Computed properties of Mn2Mo3Pt2Ni3 (P4/mmm)

Mn2Mo3Pt2Ni3 was modelled from Mn2Fe3Co2Ni3 (P4/mmm; itself made from NiFe by substitution) by replacing Co by Pt, then replacing Fe by Mo.

How was it computed?
Our DFT code relaxed the cell in PBEsol, with our DFT code's soft PAW datasets, plane waves to 420 eV, Gaussian smearing of 0.1 eV. That geometry also served for v2-sregTM (VASP). A copy was also relaxed with the machine-learned potential PET-OMat-S.

Computing times, on virtual CPUs of a shared AMD EPYC server
Method | k-points | One run
PBEsol (our DFT code) | 13×13×2 | 76 s on 1 CPU
v2-sregTM (VASP) | 13×13×2 | not given
PET-OMat-S | n/a | under 1 s on 1 CPU
PBEsol+DMFT (w2dynamics) | 14×14×2 | not given
One run is the wall time to compute the 10-atom cell from scratch, at fixed geometry with those k-points, plus any analysis of its bands, orbitals and charges, which differs between methods. DMFT's k-points and times are for primitive cells, which can have fewer atoms, and one run covers its bands and all the iterations of its loop.

The formation energy's elemental references include antiferromagnetic fcc Mn. v2-sregTM is a simplified and regularised form of Tao and Mo's meta-GGA. Bulk Mn2Mo3Pt2Ni3 was computed with one antiparallel order, which can lower its symmetry. At its relaxed geometry under PBEsol, the parallel order ends within 15 meV per magnetic atom, so the true order is left open.

Where are the atoms?
The crystal is tetragonal (P4/mmm). Its primitive cell in POSCAR format:
Mn2Mo3Pt2Ni3
1.0
2.67 0 0
0 2.67 0
0 0 18.5129
Mn Mo Pt Ni
2 3 2 3
Direct
0 0 0.8118
0 0 0.1882
0 0 0.5977
0 0 0
0 0 0.4023
0.5 0.5 0.7073
0.5 0.5 0.2927
0.5 0.5 0.9016
0.5 0.5 0.0984
0.5 0.5 0.5

What is known of its stability?
At 0 K, PBEsol finds no imaginary vibration at the zone centre.

What does the calculation predict?
Method | Formation energy (eV/atom) | Spin moment per atom (μB) | Volume per atom (Å³) | Bulk modulus (GPa)
PBEsol | −0.087 | 0.75 | 13.20 | 216
PET-OMat-S | −0.112 | n/a | 13.73 | 196
v2-sregTM | n/a | 0.82 | n/a | n/a

It has no band gap in PBEsol, and the states at the Fermi level are mainly Mo d, Ni d and Mn d. r2SCAN in our DFT code has no result, as its electronic state failed the program's own checks. The hybrid HSE06 in our DFT code has no result, as its electronic state failed the program's own checks. Dynamical mean-field theory (PBEsol+DMFT in w2dynamics; U = 6 eV and J = 0.76 eV on Mn d; U = 3.2 eV and J = 0.53 eV on Mo d; U = 8.5 eV and J = 0.93 eV on Ni d) describes the paramagnet at 600 K. Such results depend on U and J. The paramagnet is a bad metal, in which d electrons of Mn scatter too strongly to form quasiparticles, so it has no mass enhancement. It has unscreened d moments of up to 3.5 μB.